Relaxed structures from a DFT study of interstitial F in Al2O3 (R-3c)

They can include metastable forms, forms that only their symmetry keeps from distorting, and reference structures, such as a clean host or a free molecule. Many lattices were held, and may come from another functional.

A supercell with the defect (32 Al, 1 F and 48 O atoms, charge -1), relaxed in r2SCAN:
81
Lattice="-4.7539 -8.2341 0 -9.5079 0 0 -4.7539 -2.7447 -8.6536" pbc="T T T"
Al -14.24 -8.246 -8.425
Al -9.53 -8.247 -8.425
Al -11.885 -4.117 -8.412
Al -7.131 -4.091 -8.425
O -13.331 -9.623 -7.574
O -8.58 -9.602 -7.571
O -11.176 -8.344 -7.574
O -13.541 -6.744 -7.571
O -11 -5.473 -7.564
O -13.501 -4.204 -7.563
O -8.779 -4.235 -7.571
O -11.153 -2.672 -7.563
O -6.393 -2.615 -7.574
O -15.803 -8.487 -7.465
O -8.957 -6.77 -7.466
O -6.14 -5.325 -7.465
Al -7.131 -6.861 -6.856
Al -11.894 -6.858 -6.724
Al -9.507 -2.755 -6.724
Al -4.746 -2.738 -6.724
Al -11.885 -9.606 -6.261
Al -16.618 -9.617 -6.228
Al -14.263 -5.465 -6.228
Al -9.528 -5.502 -6.228
O -14.975 -9.752 -5.374
O -10.238 -9.708 -5.417
O -12.622 -8.132 -5.418
O -7.862 -8.124 -5.423
O -15.181 -6.863 -5.422
O -10.464 -6.858 -5.374
O -12.622 -5.596 -5.391
O -7.858 -5.6 -5.422
O -10.237 -4.017 -5.391
O -5.461 -3.978 -5.374
O -12.796 -2.74 -5.391
O -8.041 -2.748 -5.417
Al -14.267 -8.239 -4.578
Al -9.509 -8.228 -4.578
Al -7.125 -4.119 -4.578
Al -11.885 -4.117 -4.513
Al -11.891 -6.859 -4.075
Al -7.131 -6.862 -4.141
Al -9.506 -2.751 -4.075
Al -4.749 -2.74 -4.075
O -6.22 -8.239 -3.263
O -13.555 -7.001 -3.279
O -8.779 -6.961 -3.262
O -6.394 -5.382 -3.263
O -8.552 -4.121 -3.28
O -4.041 -1.226 -3.279
O -10.975 -8.231 -3.237
O -11.157 -5.378 -3.231
O -3.835 -4.116 -3.231
O -11.154 -2.854 -3.23
O -6.394 -2.847 -3.236
O -8.777 -1.271 -3.237
Al -9.488 -5.476 -2.426
Al -4.752 -5.513 -2.426
Al -7.131 -1.372 -2.393
Al -2.398 -1.362 -2.426
Al -14.27 -8.24 -1.929
Al -9.509 -8.224 -1.929
Al -7.122 -4.121 -1.929
Al -11.885 -4.117 -1.797
O -12.875 -5.654 -1.188
O -10.059 -4.209 -1.187
O -3.213 -2.491 -1.189
O -12.623 -8.364 -1.079
O -7.863 -8.307 -1.09
O -5.514 -6.775 -1.091
O -10.237 -6.743 -1.083
O -8.015 -5.506 -1.09
O -5.475 -4.234 -1.082
O -7.84 -2.635 -1.08
O -10.436 -1.377 -1.082
O -5.684 -1.355 -1.079
Al -11.885 -6.888 -0.228
Al -7.131 -6.862 -0.242
Al -9.486 -2.732 -0.228
Al -4.776 -2.732 -0.228
F -2.377 -4.117 0

A supercell with the defect (64 Al, 1 F and 96 O atoms, charge -1), relaxed in r2SCAN:
161
Lattice="9.5079 -5.4894 -4.3268 0 10.9788 -4.3268 9.5079 5.4894 4.3268" pbc="T T T"
O 7.866 5.628 -7.571
Al 9.516 5.491 -6.729
Al 7.136 6.866 -6.253
Al 9.503 2.763 -6.23
Al 11.892 6.866 -6.248
O 15.804 8.493 -5.514
O 8.793 -1.514 -5.376
O 8.591 1.372 -5.415
O 11.148 2.628 -5.402
O 13.484 4.206 -5.416
O 8.799 4.255 -5.376
O 6.216 5.489 -5.411
O 10.966 5.503 -5.403
O 4.033 6.746 -5.412
O 8.78 6.762 -5.406
O 13.536 6.751 -5.405
O 6.408 8.344 -5.413
O 11.152 8.349 -5.412
Al 9.503 0 -4.572
Al 7.134 4.113 -4.572
Al 11.864 4.115 -4.565
Al 4.76 8.227 -4.572
Al 9.506 8.239 -4.567
Al 14.237 8.253 -4.555
Al 9.517 -2.743 -4.081
Al 7.131 1.373 -4.134
Al 11.88 1.373 -4.087
Al 4.756 5.485 -4.087
Al 9.502 5.497 -4.081
Al 14.233 5.477 -4.098
Al 2.398 9.609 -4.089
Al 7.128 9.611 -4.081
Al 11.872 9.623 -4.089
Al 16.642 9.638 -4.098
O 8.051 0.004 -3.25
O 5.486 1.26 -3.25
O 14.979 1.269 -3.251
O 7.856 2.853 -3.25
O 3.296 8.221 -3.251
O 5.463 9.469 -3.278
O 10.227 9.5 -3.251
O 3.114 11.096 -3.251
O 12.625 11.096 -3.251
O 10.436 -4.113 -3.242
O 12.617 -2.851 -3.242
O 7.863 -2.846 -3.242
O 5.486 -1.259 -3.244
O 10.24 -1.257 -3.24
O 12.796 0.006 -3.247
O 10.233 1.263 -3.244
O 3.112 2.848 -3.242
O 12.607 2.854 -3.242
O 5.675 4.113 -3.244
O 10.418 4.115 -3.242
O 15.184 4.119 -3.249
O 3.11 5.375 -3.242
O 7.854 5.38 -3.24
O 12.586 5.37 -3.245
O 5.482 6.962 -3.247
O 10.229 6.978 -3.242
O 8.046 8.235 -3.242
O 12.762 8.266 -3.238
O 0.778 9.518 -3.238
O 14.991 9.494 -3.249
O 7.861 11.087 -3.239
O 5.671 12.352 -3.239
O 14.809 6.955 -3.139
O 17.634 8.4 -3.139
Al 16.639 6.862 -2.532
Al 7.134 -1.364 -2.401
Al 11.884 -1.366 -2.401
Al 4.76 2.738 -2.401
Al 9.5 2.743 -2.401
Al 14.262 2.753 -2.406
Al 2.371 6.858 -2.406
Al 7.126 6.858 -2.401
Al 11.88 6.868 -2.402
Al 4.759 10.961 -2.423
Al 9.522 10.992 -2.423
Al 14.269 10.975 -2.406
Al 4.763 0.002 -1.926
Al 9.502 0.007 -1.926
Al 14.264 0.008 -1.925
Al 2.378 4.111 -1.926
Al 7.128 4.109 -1.926
Al 11.879 4.12 -1.926
Al 16.657 4.112 -1.904
Al 4.746 8.233 -1.925
Al 9.501 8.238 -1.921
Al 14.248 8.221 -1.903
Al 11.89 12.345 -1.925
Al 7.131 12.351 -1.795
O 6.136 10.813 -1.187
O 8.96 12.259 -1.187
O 3.844 -1.37 -1.084
O 8.587 -1.368 -1.082
O 13.321 -1.353 -1.082
O 1.655 -0.109 -1.085
O 6.406 -0.108 -1.076
O 11.15 -0.103 -1.084
O 15.916 -0.057 -1.089
O 4.029 1.482 -1.082
O 8.776 1.485 -1.076
O 13.534 1.492 -1.085
O 1.466 2.739 -1.08
O 6.212 2.741 -1.076
O 10.963 2.75 -1.086
O 15.717 2.756 -1.075
O 4.022 4.003 -1.086
O 8.776 4.004 -1.082
O 13.531 4.012 -1.085
O 1.645 5.596 -1.085
O 6.399 5.591 -1.084
O 11.147 5.595 -1.08
O 15.908 5.598 -1.088
O 3.826 6.858 -1.085
O 8.586 6.856 -1.085
O 6.396 8.096 -1.082
O 11.145 8.118 -1.076
O 15.909 8.127 -1.088
O 8.779 9.719 -1.078
O 13.543 9.713 -1.075
O 11.008 10.947 -1.089
O 11.184 13.843 -1.082
O 8.586 15.094 -1.078
O 13.308 6.865 -1.049
Al 2.382 1.372 -0.24
Al 7.131 1.373 -0.193
Al 11.888 1.381 -0.246
Al 16.647 1.392 -0.238
Al 4.745 5.488 -0.246
Al 9.505 5.485 -0.24
Al 14.264 5.494 -0.245
Al 7.128 9.576 -0.229
Al 11.898 9.59 -0.238
Al 9.537 13.736 -0.229
F 7.131 12.351 0
Al 4.759 2.745 0.245
Al 9.506 2.74 0.245
Al 14.265 2.749 0.24
Al 7.123 6.842 0.238
Al 11.882 6.853 0.245
Al 9.533 10.961 0.229
O 10.462 1.369 1.049
O 5.469 4.259 1.049
O 15.184 1.379 1.085
O 7.862 2.637 1.088
O 12.623 2.639 1.08
O 10.239 4.223 1.085
O 8.053 5.479 1.075
O 12.807 5.485 1.086
O 10.236 6.742 1.085
O 7.854 8.291 1.089
O 10.449 9.587 1.082
O 10.234 12.462 1.078
O 7.966 10.721 1.187
Al 7.113 4.122 1.903
Al 11.891 4.115 1.926
Al 9.506 8.227 1.925
Al 9.508 5.482 2.406
O 8.791 6.965 3.251

A supercell with the defect (32 Al, 1 F and 48 O atoms, charge -1), relaxed in HSE06:
81
Lattice="-4.7509 -8.2288 0 -9.5018 0 0 -4.7509 -2.7429 -8.6486" pbc="T T T"
Al -14.231 -8.241 -8.42
Al -9.523 -8.241 -8.42
Al -11.877 -4.114 -8.405
Al -7.126 -4.088 -8.42
O -13.323 -9.617 -7.57
O -8.574 -9.595 -7.568
O -11.168 -8.338 -7.57
O -13.532 -6.74 -7.568
O -10.993 -5.469 -7.559
O -13.493 -4.201 -7.558
O -8.773 -4.232 -7.567
O -11.146 -2.669 -7.559
O -6.389 -2.613 -7.57
O -15.793 -8.481 -7.46
O -8.951 -6.764 -7.462
O -6.136 -5.322 -7.461
Al -7.126 -6.857 -6.852
Al -11.886 -6.853 -6.722
Al -9.5 -2.752 -6.722
Al -4.742 -2.736 -6.722
Al -11.877 -9.6 -6.257
Al -16.607 -9.61 -6.223
Al -14.254 -5.462 -6.223
Al -9.521 -5.498 -6.223
O -14.965 -9.746 -5.371
O -10.232 -9.702 -5.414
O -12.613 -8.126 -5.415
O -7.856 -8.118 -5.42
O -15.172 -6.858 -5.419
O -10.457 -6.853 -5.371
O -12.613 -5.593 -5.388
O -7.853 -5.597 -5.419
O -10.23 -4.014 -5.388
O -5.457 -3.974 -5.371
O -12.788 -2.738 -5.388
O -8.035 -2.746 -5.414
Al -14.257 -8.233 -4.577
Al -9.503 -8.223 -4.577
Al -7.12 -4.116 -4.577
Al -11.877 -4.114 -4.511
Al -11.883 -6.855 -4.072
Al -7.126 -6.857 -4.137
Al -9.5 -2.748 -4.072
Al -4.746 -2.738 -4.072
O -6.216 -8.233 -3.261
O -13.546 -6.996 -3.278
O -8.773 -6.956 -3.26
O -6.39 -5.378 -3.261
O -8.546 -4.118 -3.278
O -4.038 -1.225 -3.278
O -10.968 -8.225 -3.235
O -11.15 -5.374 -3.229
O -3.831 -4.112 -3.229
O -11.147 -2.853 -3.229
O -6.39 -2.845 -3.234
O -8.772 -1.269 -3.235
Al -9.482 -5.472 -2.426
Al -4.749 -5.509 -2.426
Al -7.126 -1.371 -2.392
Al -2.397 -1.361 -2.425
Al -14.261 -8.235 -1.927
Al -9.503 -8.218 -1.927
Al -7.117 -4.118 -1.927
Al -11.877 -4.114 -1.797
O -12.867 -5.649 -1.187
O -10.052 -4.207 -1.187
O -3.21 -2.489 -1.188
O -12.614 -8.358 -1.078
O -7.857 -8.302 -1.09
O -5.51 -6.77 -1.09
O -10.23 -6.739 -1.082
O -8.01 -5.502 -1.09
O -5.471 -4.231 -1.081
O -7.835 -2.633 -1.079
O -10.429 -1.376 -1.081
O -5.681 -1.354 -1.078
Al -11.877 -6.883 -0.229
Al -7.126 -6.857 -0.243
Al -9.48 -2.73 -0.229
Al -4.773 -2.73 -0.229
F -2.375 -4.114 0

A supercell with the defect (32 Al, 1 F and 48 O atoms, charge -1), relaxed in PBEsol:
81
Lattice="-4.7727 -8.2666 0 -9.5455 0 0 -4.7727 -2.7555 -8.6721" pbc="T T T"
Al -14.297 -8.276 -8.441
Al -9.565 -8.279 -8.441
Al -11.932 -4.133 -8.428
Al -7.161 -4.109 -8.441
O -13.383 -9.66 -7.591
O -8.611 -9.64 -7.587
O -11.219 -8.378 -7.59
O -13.595 -6.768 -7.587
O -11.041 -5.494 -7.58
O -8.815 -4.253 -7.586
O -13.556 -4.222 -7.579
O -11.199 -2.679 -7.579
O -6.42 -2.624 -7.591
O -15.864 -8.521 -7.478
O -8.993 -6.795 -7.48
O -6.164 -5.345 -7.479
Al -7.159 -6.888 -6.867
Al -11.94 -6.885 -6.742
Al -9.544 -2.764 -6.742
Al -4.765 -2.75 -6.742
Al -11.932 -9.644 -6.271
Al -16.684 -9.655 -6.238
Al -14.318 -5.487 -6.238
Al -9.566 -5.522 -6.238
O -15.034 -9.793 -5.385
O -10.278 -9.748 -5.428
O -12.67 -8.162 -5.429
O -7.891 -8.154 -5.435
O -15.243 -6.89 -5.434
O -10.507 -6.884 -5.385
O -12.669 -5.62 -5.402
O -7.888 -5.625 -5.434
O -10.277 -4.031 -5.403
O -5.481 -3.992 -5.385
O -12.849 -2.751 -5.402
O -8.074 -2.758 -5.428
Al -14.323 -8.271 -4.592
Al -9.547 -8.26 -4.592
Al -7.152 -4.135 -4.592
Al -11.932 -4.133 -4.527
Al -11.938 -6.886 -4.08
Al -7.159 -6.888 -4.145
Al -9.543 -2.762 -4.08
Al -4.768 -2.75 -4.08
O -6.242 -8.27 -3.27
O -13.61 -7.03 -3.287
O -8.813 -6.991 -3.269
O -6.421 -5.401 -3.27
O -8.583 -4.138 -3.287
O -4.057 -1.229 -3.287
O -11.016 -8.263 -3.244
O -11.202 -5.397 -3.238
O -3.847 -4.132 -3.238
O -11.199 -2.867 -3.237
O -6.421 -2.86 -3.243
O -8.813 -1.273 -3.244
Al -9.525 -5.499 -2.434
Al -4.773 -5.534 -2.434
Al -7.159 -1.377 -2.401
Al -2.406 -1.366 -2.434
Al -14.326 -8.272 -1.93
Al -9.546 -8.257 -1.93
Al -7.151 -4.137 -1.93
Al -11.932 -4.133 -1.805
O -12.927 -5.676 -1.193
O -10.097 -4.226 -1.192
O -3.226 -2.5 -1.194
O -12.671 -8.398 -1.081
O -7.892 -8.342 -1.093
O -10.276 -6.768 -1.086
O -5.535 -6.799 -1.094
O -8.05 -5.527 -1.093
O -5.495 -4.253 -1.085
O -7.871 -2.643 -1.082
O -10.479 -1.382 -1.085
O -5.708 -1.361 -1.081
Al -11.93 -6.912 -0.231
Al -7.159 -6.889 -0.245
Al -9.526 -2.742 -0.231
Al -4.794 -2.745 -0.231
F -2.386 -4.133 0
